Relaxed structures: BaTi2As2O

In BaTi2As2O, a fraction x of the Ti atoms was replaced by Mn. Every composition used one cell of 12 atoms with 4 of these sites, and the atoms and the lattice relaxed.

BaTi2As2O (P4/mmm), relaxed in PBEsol:
{"group": "P4/mmm", "cell": {"a": 4.002, "c": 7.219}, "sites": [["As", "2h", 0.5, 0.5, 0.2552], ["Ba", "1a", 0, 0, 0], ["O", "1b", 0, 0, 0.5], ["Ti", "2e", 0, 0.5, 0.5]]}

BaTi2As2O (P4/mmm), relaxed in r2SCAN:
{"group": "P4/mmm", "cell": {"a": 4.03, "c": 7.395}, "sites": [["As", "2h", 0.5, 0.5, 0.2593], ["Ba", "1a", 0, 0, 0], ["O", "1b", 0, 0, 0.5], ["Ti", "2e", 0, 0.5, 0.5]]}

BaTi2As2O (P4/mmm), relaxed in HSE06:
{"group": "P4/mmm", "cell": {"a": 4.011, "c": 7.388}, "sites": [["As", "2h", 0.5, 0.5, 0.2598], ["Ba", "1a", 0, 0, 0], ["O", "1b", 0, 0, 0.5], ["Ti", "2e", 0, 0.5, 0.5]]}

BaTi2As2O (P4/mmm), relaxed in HISS:
{"group": "P4/mmm", "cell": {"a": 4.002, "c": 7.38}, "sites": [["As", "2h", 0.5, 0.5, 0.2607], ["Ba", "1a", 0, 0, 0], ["O", "1b", 0, 0, 0.5], ["Ti", "2e", 0, 0.5, 0.5]]}

Ba2Ti3MnAs4O2 (Fmmm), spin-polarized, relaxed in r2SCAN (doubtful):
{"group": "Fmmm", "cell": {"a": 8.028, "b": 8.212, "c": 14.53}, "sites": [["As", "16n", 0.2486, 0, 0.121], ["Ba", "8c", 0, 0.25, 0.25], ["Mn", "4b", 0, 0, 0.5], ["O", "8h", 0, 0.246, 0], ["Ti", "4a", 0, 0, 0], ["Ti", "8e", 0.25, 0.25, 0]]}

BaTiMnAs2O (Pmmm), spin-polarized, relaxed in PBEsol:
{"group": "Pmmm", "cell": {"a": 3.923, "b": 4.04, "c": 7.027}, "sites": [["As", "2t", 0.5, 0.5, 0.2582], ["Ba", "1a", 0, 0, 0], ["Mn", "1g", 0, 0.5, 0.5], ["O", "1c", 0, 0, 0.5], ["Ti", "1d", 0.5, 0, 0.5]]}

BaTiMnAs2O (Pmmm), spin-polarized, relaxed in HSE06 (doubtful):
{"group": "Pmmm", "cell": {"a": 4.048, "b": 4.165, "c": 7.073}, "sites": [["As", "2t", 0.5, 0.5, 0.2534], ["Ba", "1a", 0, 0, 0], ["Mn", "1g", 0, 0.5, 0.5], ["O", "1c", 0, 0, 0.5], ["Ti", "1d", 0.5, 0, 0.5]]}

BaTiMnAs2O (Pmmm), spin-polarized, relaxed in HISS (doubtful):
{"group": "Pmmm", "cell": {"a": 4.059, "b": 4.153, "c": 7.109}, "sites": [["As", "2t", 0.5, 0.5, 0.2548], ["Ba", "1a", 0, 0, 0], ["Mn", "1g", 0, 0.5, 0.5], ["O", "1c", 0, 0, 0.5], ["Ti", "1d", 0.5, 0, 0.5]]}

BaMn2As2O (P4/mmm), spin-polarized, relaxed in PBEsol (doubtful):
{"group": "P4/mmm", "cell": {"a": 4.018, "c": 6.519}, "sites": [["As", "2h", 0.5, 0.5, 0.2587], ["Ba", "1a", 0, 0, 0], ["Mn", "2e", 0, 0.5, 0.5], ["O", "1b", 0, 0, 0.5]]}
